Relaxed structures: Al4ZrTiO10

In Al4ZrTiO10, every Ti atom was replaced by Ge, Nb or Hf. Each began in the structure of Al4ZrTiO10, and the atoms and the lattice relaxed within its symmetry.

Al4ZrTiO10 (Amm2), relaxed in PBEsol (GPAW):
{"group": "Amm2", "cell": {"a": 9.935, "b": 3.633, "c": 9.487}, "sites": [["Al", "4c", 0.1898, 0, 0.6389], ["Al", "4c", 0.2945, 0, 0.3608], ["O", "2a", 0, 0, 0.7351], ["O", "2b", 0.5, 0, 0.2797], ["O", "4c", 0.1271, 0, 0.4546], ["O", "4c", 0.1786, 0, 0.1877], ["O", "4c", 0.307, 0, 0.8099], ["O", "4c", 0.358, 0, 0.5405], ["Ti", "2a", 0, 0, 0.3132], ["Zr", "2b", 0.5, 0, 0.6871]]}

Al4ZrGeO10 (Amm2), relaxed in PBEsol (GPAW):
{"group": "Amm2", "cell": {"a": 9.864, "b": 3.623, "c": 9.498}, "sites": [["Al", "4c", 0.1837, 0, 0.6372], ["Al", "4c", 0.2941, 0, 0.3617], ["Ge", "2a", 0, 0, 0.3156], ["O", "2a", 0, 0, 0.7445], ["O", "2b", 0.5, 0, 0.2814], ["O", "4c", 0.1292, 0, 0.4514], ["O", "4c", 0.166, 0, 0.1872], ["O", "4c", 0.3055, 0, 0.8068], ["O", "4c", 0.3565, 0, 0.5414], ["Zr", "2b", 0.5, 0, 0.6874]]}

Al4ZrNbO10 (Amm2), unstable to distortion according to a learned potential, relaxed in PBEsol (GPAW):
{"group": "Amm2", "cell": {"a": 10.106, "b": 3.651, "c": 9.529}, "sites": [["Al", "4c", 0.1984, 0, 0.6377], ["Al", "4c", 0.2962, 0, 0.3622], ["Nb", "2a", 0, 0, 0.3092], ["O", "2a", 0, 0, 0.7296], ["O", "2b", 0.5, 0, 0.2795], ["O", "4c", 0.1328, 0, 0.4585], ["O", "4c", 0.1853, 0, 0.1877], ["O", "4c", 0.3093, 0, 0.81], ["O", "4c", 0.3619, 0, 0.5404], ["Zr", "2b", 0.5, 0, 0.6886]]}

Al4ZrHfO10 (Amm2), unstable to distortion according to a learned potential, relaxed in PBEsol (GPAW):
{"group": "Amm2", "cell": {"a": 10.176, "b": 3.661, "c": 9.573}, "sites": [["Al", "4c", 0.201, 0, 0.6371], ["Al", "4c", 0.2982, 0, 0.363], ["Hf", "2a", 0, 0, 0.31], ["O", "2a", 0, 0, 0.7208], ["O", "2b", 0.5, 0, 0.2797], ["O", "4c", 0.1364, 0, 0.4592], ["O", "4c", 0.1875, 0, 0.1898], ["O", "4c", 0.3109, 0, 0.8101], ["O", "4c", 0.3637, 0, 0.5409], ["Zr", "2b", 0.5, 0, 0.6894]]}
